Relaxed structures: Ni2In3

Biaxial strain was applied to Ni2In3 in the (0001) plane. Positive strain is tensile. The atoms and the rest of the lattice relaxed, so that the only stress is the imposed one.

Ni2In3 (P-3m1), -2% biaxial strain in the (0001) plane, relaxed in PBE:
{"group": "P-3m1", "cell": {"a": 4.343, "c": 5.438}, "sites": [["In", "1a", 0, 0, 0], ["In", "2d", "1/3", "2/3", 0.6467], ["Ni", "2d", "1/3", "2/3", 0.1428]]}

Ni2In3 (P-3m1), -1% biaxial strain in the (0001) plane, relaxed in PBE:
{"group": "P-3m1", "cell": {"a": 4.387, "c": 5.402}, "sites": [["In", "1a", 0, 0, 0], ["In", "2d", "1/3", "2/3", 0.6464], ["Ni", "2d", "1/3", "2/3", 0.1418]]}

Ni2In3 (P-3m1), +1% biaxial strain in the (0001) plane, relaxed in PBE:
{"group": "P-3m1", "cell": {"a": 4.476, "c": 5.336}, "sites": [["In", "1a", 0, 0, 0], ["In", "2d", "1/3", "2/3", 0.6454], ["Ni", "2d", "1/3", "2/3", 0.1401]]}

Ni2In3 (P-3m1), +2% biaxial strain in the (0001) plane, relaxed in PBE:
{"group": "P-3m1", "cell": {"a": 4.52, "c": 5.303}, "sites": [["In", "1a", 0, 0, 0], ["In", "2d", "1/3", "2/3", 0.6449], ["Ni", "2d", "1/3", "2/3", 0.1394]]}

Ni2In3 (P-3m1), +2% biaxial strain in the (0001) plane, other dimensions held, relaxed in PBE:
{"group": "P-3m1", "cell": {"a": 4.52, "c": 5.369}, "sites": [["In", "1a", 0, 0, 0], ["In", "2d", "1/3", "2/3", 0.6455], ["Ni", "2d", "1/3", "2/3", 0.1393]]}
